Relaxed structures: TaPd3

In TaPd3, one Pd atom in 27 (site 1 of 2) was replaced by Mg or Mo. All runs used one cell of 36 atoms, in which the atoms and the lattice relaxed.

Mg substituting for Pd (site 1 of 2) in TaPd3 (I4/mmm), 1 in 27, relaxed in r2SCAN:
{"group": "I4/mmm", "cell": {"a": 11.739, "c": 7.97}, "sites": [["Mg", "2b", 0, 0, 0.5], ["Pd", "4d", 0, 0.5, 0.25], ["Pd", "8h", 0.1646, 0.1646, 0], ["Pd", "8j", 0, 0.3337, 0.5], ["Pd", "16k", 0.1663, 0.3337, 0.25], ["Pd", "16n", 0, 0.1655, 0.2555], ["Ta", "2a", 0, 0, 0], ["Ta", "8h", 0.1743, 0.1743, 0.5], ["Ta", "8i", 0, 0.3344, 0]]}

Mg substituting for Pd (site 1 of 2) in TaPd3 (I4/mmm), 1 in 27, relaxed in PBEsol:
{"group": "I4/mmm", "cell": {"a": 11.676, "c": 7.921}, "sites": [["Mg", "2b", 0, 0, 0.5], ["Pd", "4d", 0, 0.5, 0.25], ["Pd", "8h", 0.1649, 0.1649, 0], ["Pd", "8j", 0, 0.3335, 0.5], ["Pd", "16k", 0.1662, 0.3338, 0.25], ["Pd", "16n", 0, 0.1656, 0.2547], ["Ta", "2a", 0, 0, 0], ["Ta", "8h", 0.174, 0.174, 0.5], ["Ta", "8i", 0, 0.3343, 0]]}

Mg substituting for Pd (site 1 of 2) in TaPd3 (I4/mmm), 1 in 27, relaxed in r2SCAN+SOC:
{"group": "I4/mmm", "cell": {"a": 11.741, "c": 7.964}, "sites": [["Mg", "2b", 0, 0, 0.5], ["Pd", "4d", 0, 0.5, 0.25], ["Pd", "8h", 0.1646, 0.1646, 0], ["Pd", "8j", 0, 0.3337, 0.5], ["Pd", "16k", 0.1663, 0.3337, 0.25], ["Pd", "16n", 0, 0.1655, 0.2554], ["Ta", "2a", 0, 0, 0], ["Ta", "8h", 0.1742, 0.1742, 0.5], ["Ta", "8i", 0, 0.3344, 0]]}

Mg substituting for Pd (site 1 of 2) in TaPd3 (I4/mmm), 1 in 27, relaxed in HSE12s:
{"group": "I4/mmm", "cell": {"a": 11.698, "c": 7.948}, "sites": [["Mg", "2b", 0, 0, 0.5], ["Pd", "4d", 0, 0.5, 0.25], ["Pd", "8h", 0.1643, 0.1643, 0], ["Pd", "8j", 0, 0.334, 0.5], ["Pd", "16k", 0.1663, 0.3337, 0.25], ["Pd", "16n", 0, 0.1654, 0.2564], ["Ta", "2a", 0, 0, 0], ["Ta", "8h", 0.1749, 0.1749, 0.5], ["Ta", "8i", 0, 0.3346, 0]]}

Mg substituting for Pd (site 1 of 2) in TaPd3 (I4/mmm), 1 in 27, relaxed in HSE06:
{"group": "I4/mmm", "cell": {"a": 11.715, "c": 7.962}, "sites": [["Mg", "2b", 0, 0, 0.5], ["Pd", "4d", 0, 0.5, 0.25], ["Pd", "8h", 0.1645, 0.1645, 0], ["Pd", "8j", 0, 0.3338, 0.5], ["Pd", "16k", 0.1663, 0.3337, 0.25], ["Pd", "16n", 0, 0.1654, 0.2559], ["Ta", "2a", 0, 0, 0], ["Ta", "8h", 0.1748, 0.1748, 0.5], ["Ta", "8i", 0, 0.3345, 0]]}

Mo substituting for Pd (site 1 of 2) in TaPd3 (I4/mmm), 1 in 27, relaxed in r2SCAN:
{"group": "I4/mmm", "cell": {"a": 11.685, "c": 8.033}, "sites": [["Mo", "2b", 0, 0, 0.5], ["Pd", "4d", 0, 0.5, 0.25], ["Pd", "8h", 0.1671, 0.1671, 0], ["Pd", "8j", 0, 0.3326, 0.5], ["Pd", "16k", 0.1662, 0.3338, 0.25], ["Pd", "16n", 0, 0.1659, 0.2453], ["Ta", "2a", 0, 0, 0], ["Ta", "8h", 0.163, 0.163, 0.5], ["Ta", "8i", 0, 0.336, 0]]}

Mo substituting for Pd (site 1 of 2) in TaPd3 (I4/mmm), 1 in 27, relaxed in PBEsol:
{"group": "I4/mmm", "cell": {"a": 11.626, "c": 7.978}, "sites": [["Mo", "2b", 0, 0, 0.5], ["Pd", "4d", 0, 0.5, 0.25], ["Pd", "8h", 0.1669, 0.1669, 0], ["Pd", "8j", 0, 0.3327, 0.5], ["Pd", "16k", 0.1663, 0.3337, 0.25], ["Pd", "16n", 0, 0.1658, 0.2461], ["Ta", "2a", 0, 0, 0], ["Ta", "8h", 0.1637, 0.1637, 0.5], ["Ta", "8i", 0, 0.3358, 0]]}

Mo substituting for Pd (site 1 of 2) in TaPd3 (I4/mmm), 1 in 27, relaxed in r2SCAN+SOC:
{"group": "I4/mmm", "cell": {"a": 11.685, "c": 8.03}, "sites": [["Mo", "2b", 0, 0, 0.5], ["Pd", "4d", 0, 0.5, 0.25], ["Pd", "8h", 0.1671, 0.1671, 0], ["Pd", "8j", 0, 0.3325, 0.5], ["Pd", "16k", 0.1662, 0.3338, 0.25], ["Pd", "16n", 0, 0.1659, 0.2452], ["Ta", "2a", 0, 0, 0], ["Ta", "8h", 0.1631, 0.1631, 0.5], ["Ta", "8i", 0, 0.336, 0]]}

Mo substituting for Pd (site 1 of 2) in TaPd3 (I4/mmm), 1 in 27, relaxed in HSE12s:
{"group": "I4/mmm", "cell": {"a": 11.641, "c": 8.013}, "sites": [["Mo", "2b", 0, 0, 0.5], ["Pd", "4d", 0, 0.5, 0.25], ["Pd", "8h", 0.1671, 0.1671, 0], ["Pd", "8j", 0, 0.3326, 0.5], ["Pd", "16k", 0.1662, 0.3338, 0.25], ["Pd", "16n", 0, 0.1659, 0.2448], ["Ta", "2a", 0, 0, 0], ["Ta", "8h", 0.1626, 0.1626, 0.5], ["Ta", "8i", 0, 0.3361, 0]]}

Mo substituting for Pd (site 1 of 2) in TaPd3 (I4/mmm), 1 in 27, relaxed in HSE06:
{"group": "I4/mmm", "cell": {"a": 11.658, "c": 8.027}, "sites": [["Mo", "2b", 0, 0, 0.5], ["Pd", "4d", 0, 0.5, 0.25], ["Pd", "8h", 0.167, 0.167, 0], ["Pd", "8j", 0, 0.3326, 0.5], ["Pd", "16k", 0.1662, 0.3338, 0.25], ["Pd", "16n", 0, 0.1658, 0.245], ["Ta", "2a", 0, 0, 0], ["Ta", "8h", 0.1629, 0.1629, 0.5], ["Ta", "8i", 0, 0.3361, 0]]}
